Cubic LaNiCu12 from first principles

The starting structure is that of LaCoCu12 (Fm-3c), with Co replaced by Ni.

VASP relaxed the atoms and the lattice in PBE, with PBE PAW potentials (Ni_pv, Cu, La), a 520 eV cutoff, Gaussian smearing of 0.1 eV and 4×4×4 k-points along the computed cell's own vectors. The spins are collinear and spin–orbit coupling is left out, so no moment has an orbital part. An atom's moment is the part within a sphere round it, so the atoms' moments needn't add up to the cell's.

Computing times, on virtual CPUs of a shared server
Method | k-points | Work | Runs | Total CPU time
PBE (VASP) | 4×4×4 | 1 cell of 28 atoms, relaxed | 3 | 4.8 h
A total includes any relaxation, mostly from another method's geometry, and further runs for band edges, spin states, other properties or references, whose cells and meshes can differ.

The PBE formation energy is against the pure elements, each relaxed by the same method, and has no fitted corrections. In a test on known compounds, such values lay typically 0.05 eV per atom from measured enthalpies, and over 0.18 in one case of ten. It doesn't show whether the crystal is stable against other compounds.

The crystal is cubic, Fm-3c (No. 226), with a = 11.593 Å. These and the sites are of the conventional cell, and the computed one has 28 atoms.

Element | Site | Position | Spin moment in PBE (μB)
Ni | 8b | 0, 0, 0 | 0.00
Cu | 96i | 0, 0.1792, 0.1168 | 0.00
La | 8a | 1/4, 1/4, 1/4 | 0.00

Property | Method and value
Net spin moment of the 28-atom cell | PBE gives 0.00 μB
Formation energy | PBE gives −0.096 eV/atom
Volume | PBE gives 13.91 Å³ per atom

In PBE the state given has no atom with a moment of 0.1 μB or more, and no gap or one of under 0.1 eV. Its spins started with sizes of 1.5 μB on Ni. The crystal was first relaxed from a start with parallel spins, and one other pattern of signs was then tried at that geometry. That ended with much the same moments as the first. An order that wasn't tried may lie lower. The relaxation kept the symmetry of the atoms and their starting spins. Any distortions of under 0.02 Å were then averaged out.